Relaxed structures: Cu2HgSiS4

In Cu2HgSiS4, one Hg atom in 4 was replaced by Zn or Au. All runs used one cell of 32 atoms, in which the atoms and the lattice relaxed.

Cu2HgSiS4 (Pmn21), relaxed in PBEsol+D3 (SIESTA):
{"group": "Pmn2_1", "cell": {"a": 7.544, "b": 6.375, "c": 6.199}, "sites": [["Cu", "4b", 0.2485, 0.1729, 0.9989], ["Hg", "2a", 0, 0.3463, 0.4957], ["S", "2a", 0, 0.3513, 0.0894], ["S", "2a", 0, 0.7127, 0.6579], ["S", "4b", 0.2252, 0.8424, 0.1362], ["Si", "2a", 0, 0.6792, 0.0034]]}

Zn substituting for Hg in Cu2HgSiS4 (Pmn21), 1 in 4, relaxed in r2SCAN (VASP):
32
Lattice="0 6.4482 6.2358 0 -6.4379 6.2252 7.5323 0.0052 6.2305" pbc="T T T"
S 0 2.016 2.154
Hg 0 -2.188 3.116
Cu 1.881 1.123 3.122
S 3.752 -1.84 5.228
S 1.689 1.004 5.393
S 0 4.114 5.475
S 0 -2.288 5.651
Si 0 -4.348 6.22
Cu 5.704 -1.134 6.205
Si 0 2.068 6.152
Cu 1.853 -1.116 6.303
Hg 3.76 2.256 6.282
S 0 1.927 8.288
S 5.402 -0.993 8.471
S 2.131 5.45 8.477
S 1.954 -1.102 8.587
S 3.792 -4.137 8.814
S 3.74 2.306 8.819
Zn 0 -2.275 9.327
Si 3.741 -2.056 9.333
Si 3.791 4.387 9.338
Cu 1.845 1.089 9.359
Cu 5.651 1.129 9.353
S 3.78 -1.835 11.458
S 5.862 -5.401 11.643
S 1.67 1.042 11.648
S 5.844 1.009 11.624
Cu 1.828 -1.129 12.436
Cu 5.679 -1.111 12.534
Hg 3.772 2.262 12.513
S 5.578 -1.097 14.817
Cu 5.688 1.094 15.59

Zn substituting for Hg in Cu2HgSiS4 (Pmn21), 1 in 4, relaxed in PBEsol (VASP):
32
Lattice="0 6.4015 6.1901 0 -6.3919 6.1802 7.4796 0.0048 6.1852" pbc="T T T"
S 0 1.997 2.159
Hg 0 -2.191 3.091
Cu 1.866 1.115 3.099
S 3.727 -1.818 5.21
S 1.693 0.986 5.349
S 0 4.11 5.438
S 0 -2.246 5.606
Si 0 2.056 6.108
Si 0 -4.314 6.174
Cu 5.665 -1.124 6.162
Hg 3.735 2.252 6.229
Cu 1.842 -1.108 6.258
S 0 1.896 8.251
S 5.387 -0.977 8.405
S 2.093 5.42 8.41
S 1.933 -1.081 8.517
S 3.764 -4.135 8.743
S 3.715 2.262 8.748
Zn 0 -2.256 9.262
Si 3.72 -2.047 9.262
Cu 1.839 1.078 9.291
Cu 5.614 1.119 9.284
Si 3.76 4.35 9.267
S 3.753 -1.813 11.395
S 5.787 0.991 11.534
S 5.805 -5.374 11.55
S 1.674 1.023 11.555
Cu 1.814 -1.119 12.347
Cu 5.638 -1.103 12.443
Hg 3.744 2.257 12.415
S 5.547 -1.076 14.702
Cu 5.64 1.083 15.476

Zn substituting for Hg in Cu2HgSiS4 (Pmn21), 1 in 4, relaxed in PBEsol+D3 (SIESTA):
32
Lattice="0 6.38 6.1737 0 -6.3663 6.1595 7.4693 0.0069 6.1666" pbc="T T T"
S 0 1.983 2.164
Hg 0 -2.149 3.078
Cu 1.864 1.111 3.088
S 3.721 -1.814 5.209
S 1.693 0.984 5.333
S 0 4.111 5.421
S 0 -2.221 5.585
Cu 5.66 -1.118 6.137
Si 0 2.06 6.101
Si 0 -4.29 6.16
Cu 1.842 -1.098 6.238
Hg 3.73 2.223 6.204
S 0 1.907 8.245
S 5.38 -0.968 8.373
S 2.09 5.405 8.38
S 1.927 -1.072 8.489
S 3.76 -4.132 8.711
S 3.709 2.241 8.718
Zn 0 -2.238 9.228
Si 3.714 -2.044 9.24
Si 3.755 4.329 9.247
Cu 1.839 1.074 9.258
Cu 5.605 1.118 9.254
S 3.749 -1.807 11.375
S 5.793 -5.351 11.51
S 1.676 1.022 11.517
S 5.776 0.991 11.499
Cu 1.809 -1.111 12.304
Cu 5.627 -1.091 12.405
Hg 3.739 2.23 12.371
S 5.543 -1.065 14.656
Cu 5.63 1.081 15.425

Au substituting for Hg in Cu2HgSiS4 (Pmn21), 1 in 4, relaxed in r2SCAN (VASP):
32
Lattice="0 6.4228 6.272 0 -6.4107 6.2595 7.58 0.006 6.2658" pbc="T T T"
S 0 1.919 2.105
Cu 1.885 1.151 3.124
Hg 0 -2.214 3.157
S 3.786 -1.838 5.238
S 1.683 1.027 5.415
S 0 -2.279 5.693
S 0 4.15 5.69
Si 0 -4.362 6.243
Si 0 2.082 6.23
Cu 1.885 -1.112 6.3
Cu 5.694 -1.113 6.275
Hg 3.788 2.228 6.313
S 0 1.865 8.367
S 5.466 -0.994 8.549
S 2.036 -1.066 8.57
S 2.114 5.423 8.555
S 3.806 -4.116 8.847
S 3.774 2.301 8.853
Si 3.759 -2.018 9.362
Cu 1.894 1.074 9.385
Cu 5.695 1.157 9.39
Si 3.821 4.398 9.368
Au 0 -2.295 9.548
S 3.794 -1.832 11.504
S 5.892 -5.38 11.669
S 1.688 1.036 11.675
S 5.897 1.033 11.681
Cu 1.886 -1.107 12.54
Cu 5.695 -1.106 12.566
Hg 3.792 2.234 12.579
S 5.544 -1.06 14.836
Cu 5.686 1.08 15.651

Au substituting for Hg in Cu2HgSiS4 (Pmn21), 1 in 4, relaxed in PBEsol (VASP):
32
Lattice="0 6.3842 6.2232 0 -6.3722 6.2108 7.515 0.006 6.217" pbc="T T T"
S 0 1.913 2.122
Hg 0 -2.219 3.132
Cu 1.87 1.131 3.101
S 3.755 -1.821 5.223
S 1.686 1.008 5.367
S 0 -2.244 5.648
S 0 4.147 5.62
Si 0 -4.333 6.198
Cu 5.652 -1.101 6.227
Si 0 2.078 6.176
Cu 1.867 -1.097 6.251
Hg 3.754 2.227 6.258
S 0 1.846 8.322
S 1.993 -1.052 8.503
S 5.437 -0.98 8.477
S 2.078 5.398 8.483
S 3.771 -4.117 8.773
S 3.744 2.261 8.779
Si 3.726 -2.013 9.291
Cu 1.881 1.067 9.315
Cu 5.645 1.137 9.318
Si 3.789 4.365 9.297
Au 0 -2.267 9.435
S 3.76 -1.815 11.44
S 5.825 -5.361 11.575
S 1.69 1.017 11.581
S 5.829 1.014 11.584
Cu 1.863 -1.095 12.444
Cu 5.648 -1.091 12.468
Hg 3.761 2.233 12.475
S 5.522 -1.046 14.72
Cu 5.634 1.073 15.532

Au substituting for Hg in Cu2HgSiS4 (Pmn21), 1 in 4, relaxed in PBEsol+D3 (SIESTA):
32
Lattice="0 6.3368 6.1989 0 -6.3247 6.1864 7.5167 0.006 6.1926" pbc="T T T"
S 0 1.94 2.132
Hg 0 -2.173 3.1
Cu 1.857 1.15 3.087
S 3.75 -1.814 5.218
S 1.688 0.997 5.341
S 0 -2.212 5.609
S 0 4.121 5.602
Si 0 -4.294 6.183
Cu 1.86 -1.097 6.228
Cu 5.658 -1.107 6.186
Si 0 2.057 6.167
Hg 3.754 2.181 6.231
S 0 1.828 8.312
S 5.446 -0.959 8.434
S 2.071 5.372 8.44
S 2.009 -1.056 8.46
S 3.786 -4.113 8.74
S 3.73 2.218 8.746
Si 3.748 -2.011 9.263
Cu 1.871 1.034 9.285
Cu 5.66 1.156 9.279
Si 3.768 4.32 9.269
Au 0 -2.137 9.385
S 3.767 -1.807 11.41
S 5.824 -5.324 11.532
S 1.693 1.007 11.538
S 5.829 1.003 11.534
Cu 1.858 -1.101 12.378
Cu 5.656 -1.091 12.421
Hg 3.763 2.187 12.423
S 5.508 -1.05 14.653
Cu 5.646 1.04 15.478
